Monoclinic Ni5S8 from first principles

Ni5S8 was derived from Ni5Se8 (C2/m; itself made from V5Te8 by substitution) by replacing Se by S.

PBE: plane-wave DFT (VASP), gave the structure
PET-OMat-S: machine-learned potential, relaxed for itself

Computing times, on virtual CPUs of a shared server
Method | k-points | One run
PBE (VASP) | 6×6×5 | 2.4 min on 4 CPUs
PET-OMat-S | n/a | under 1 s on 1 CPU
One run is the wall time to compute the 13-atom cell from scratch, at fixed geometry with those k-points, plus any analysis of its bands, orbitals and charges, which differs between methods.

The density of states is a broadened average over interpolated bands, and can be 20% or more from the value at the Fermi level itself. The properties listed below are for a state with no moment on Ni. The formation energy's elemental references include the S8 molecule.

Method | Formation energy (eV/atom) | Volume per atom (Å³) | Bulk modulus (GPa) | Density of states within 0.4 eV of E_F (states/eV per atom)
PBE | −0.259 | 15.53 | n/a | 0.58
PET-OMat-S | −0.274 | 15.27 | 66 | n/a

It has no band gap in PBE, and the states at the Fermi level are mainly Ni d and S p.

At 0 K, PET-OMat-S finds no imaginary vibration in a supercell of 52 atoms.

{"space_group": "C2/m (No. 12)", "abc_angstrom": [10.123, 6.779, 7.669], "angles": [90, 129.88, 90], "sites": [["Ni", "4h", 0, 0.2607, 0.5], ["Ni", "4i", 0.2657, 0, 0.0071], ["Ni", "2a", 0, 0, 0], ["S", "4i", 0.5356, 0, 0.331], ["S", "8j", 0.2134, 0.2445, 0.1677], ["S", "4i", 0.0183, 0, 0.3237]]}